Relaxed structures: BiAlO3

In BiAlO3, one Bi atom in 8 was replaced by P, Ca or Rh. All runs used one cell of 40 atoms, in which the atoms and the lattice relaxed.

P substituting for Bi in BiAlO3 (R3c), 1 in 8, relaxed in r2SCAN (VASP):
{"group": "R3", "cell": {"a": 10.727, "c": 13.488}, "sites": [["Al", "3a", 0, 0, 0.2802], ["Al", "3a", 0, 0, 0.7673], ["Al", "9b", 0.0001, 0.499, 0.7769], ["Al", "9b", 0.1667, 0.3348, 0.6168], ["Bi", "3a", 0, 0, 0.5009], ["Bi", "9b", 0.1651, 0.8302, 0.3349], ["Bi", "9b", 0.1739, 0.822, 0.8337], ["O", "9b", 0.075, 0.4017, 0.7094], ["O", "9b", 0.0781, 0.6692, 0.209], ["O", "9b", 0.0791, 0.9067, 0.7096], ["O", "9b", 0.0819, 0.1724, 0.2081], ["O", "9b", 0.0843, 0.6721, 0.7094], ["O", "9b", 0.0916, 0.421, 0.209], ["O", "9b", 0.148, 0.0689, 0.8843], ["O", "9b", 0.1607, 0.0867, 0.3742], ["P", "3a", 0, 0, 0.9541]]}

P substituting for Bi in BiAlO3 (R3c), 1 in 8, relaxed in PBEsol (VASP):
{"group": "R3", "cell": {"a": 10.708, "c": 13.422}, "sites": [["Al", "3a", 0, 0, 0.2803], ["Al", "3a", 0, 0, 0.7681], ["Al", "9b", 0.0001, 0.4984, 0.7772], ["Al", "9b", 0.1664, 0.3344, 0.6167], ["Bi", "3a", 0, 0, 0.5043], ["Bi", "9b", 0, 0.5033, 0.0045], ["Bi", "9b", 0.1715, 0.8199, 0.836], ["O", "9b", 0.0666, 0.393, 0.7085], ["O", "9b", 0.0692, 0.6688, 0.2076], ["O", "9b", 0.0697, 0.8976, 0.7088], ["O", "9b", 0.0749, 0.1726, 0.2074], ["O", "9b", 0.0926, 0.6718, 0.7084], ["O", "9b", 0.1008, 0.4302, 0.2079], ["O", "9b", 0.1479, 0.0607, 0.8836], ["O", "9b", 0.1608, 0.0953, 0.3733], ["P", "3a", 0, 0, 0.9562]]}

Ca substituting for Bi in BiAlO3 (R3c), 1 in 8, relaxed in r2SCAN (VASP):
{"group": "R3", "cell": {"a": 10.704, "c": 13.195}, "sites": [["Al", "3a", 0, 0, 0.2789], ["Al", "3a", 0, 0, 0.7835], ["Al", "9b", 0.002, 0.5024, 0.7781], ["Al", "9b", 0.1689, 0.8309, 0.612], ["Bi", "3a", 0, 0, 0.508], ["Bi", "9b", 0.0037, 0.5003, 0.5072], ["Bi", "9b", 0.1682, 0.8314, 0.3412], ["Ca", "3a", 0, 0, 0.018], ["O", "9b", 0.0592, 0.1701, 0.2044], ["O", "9b", 0.0603, 0.3893, 0.7056], ["O", "9b", 0.0606, 0.6718, 0.2061], ["O", "9b", 0.0611, 0.8897, 0.7048], ["O", "9b", 0.1108, 0.438, 0.2066], ["O", "9b", 0.1137, 0.6733, 0.7066], ["O", "9b", 0.1618, 0.106, 0.3727], ["O", "9b", 0.1651, 0.0566, 0.868]]}

Ca substituting for Bi in BiAlO3 (R3c), 1 in 8, relaxed in PBEsol (VASP):
{"group": "R3", "cell": {"a": 10.696, "c": 13.142}, "sites": [["Al", "3a", 0, 0, 0.2794], ["Al", "3a", 0, 0, 0.7825], ["Al", "9b", 0.0021, 0.5025, 0.7784], ["Al", "9b", 0.1687, 0.8309, 0.6121], ["Bi", "3a", 0, 0, 0.5108], ["Bi", "9b", 0.0029, 0.5002, 0.5092], ["Bi", "9b", 0.168, 0.3366, 0.3438], ["Ca", "3a", 0, 0, 0.0168], ["O", "9b", 0.0568, 0.1703, 0.2046], ["O", "9b", 0.0581, 0.388, 0.7043], ["O", "9b", 0.0585, 0.6721, 0.2057], ["O", "9b", 0.0603, 0.8889, 0.7036], ["O", "9b", 0.1125, 0.4402, 0.2054], ["O", "9b", 0.1164, 0.6736, 0.7064], ["O", "9b", 0.1617, 0.1088, 0.3723], ["O", "9b", 0.1653, 0.056, 0.8672]]}

Rh substituting for Bi in BiAlO3 (R3c), 1 in 8, relaxed in r2SCAN (VASP):
{"group": "R3", "cell": {"a": 10.679, "c": 13.297}, "sites": [["Al", "3a", 0, 0, 0.2795], ["Al", "3a", 0, 0, 0.7751], ["Al", "9b", 0.0046, 0.501, 0.7782], ["Al", "9b", 0.1684, 0.3381, 0.6143], ["Bi", "3a", 0, 0, 0.5065], ["Bi", "9b", 0.002, 0.4963, 0.0074], ["Bi", "9b", 0.1684, 0.8254, 0.8402], ["O", "9b", 0.0572, 0.3837, 0.7082], ["O", "9b", 0.058, 0.6667, 0.2036], ["O", "9b", 0.06, 0.8856, 0.7072], ["O", "9b", 0.0671, 0.1731, 0.2091], ["O", "9b", 0.1082, 0.4356, 0.2089], ["O", "9b", 0.1284, 0.6692, 0.7046], ["O", "9b", 0.1563, 0.0459, 0.8751], ["O", "9b", 0.1635, 0.1, 0.3738], ["Rh", "3a", 0, 0, 0.9758]]}

Rh substituting for Bi in BiAlO3 (R3c), 1 in 8, relaxed in PBEsol (VASP):
{"group": "R3", "cell": {"a": 10.664, "c": 13.246}, "sites": [["Al", "3a", 0, 0, 0.2799], ["Al", "3a", 0, 0, 0.7749], ["Al", "9b", 0.005, 0.5015, 0.7784], ["Al", "9b", 0.1683, 0.3385, 0.6144], ["Bi", "3a", 0, 0, 0.5093], ["Bi", "9b", 0.0028, 0.4974, 0.0098], ["Bi", "9b", 0.1695, 0.8254, 0.8425], ["O", "9b", 0.0011, 0.7232, 0.5354], ["O", "9b", 0.0554, 0.3817, 0.7079], ["O", "9b", 0.0579, 0.8831, 0.7064], ["O", "9b", 0.0666, 0.1735, 0.2091], ["O", "9b", 0.1104, 0.4375, 0.2084], ["O", "9b", 0.1331, 0.6685, 0.7031], ["O", "9b", 0.1558, 0.0422, 0.8747], ["O", "9b", 0.164, 0.102, 0.3731], ["Rh", "3a", 0, 0, 0.9751]]}
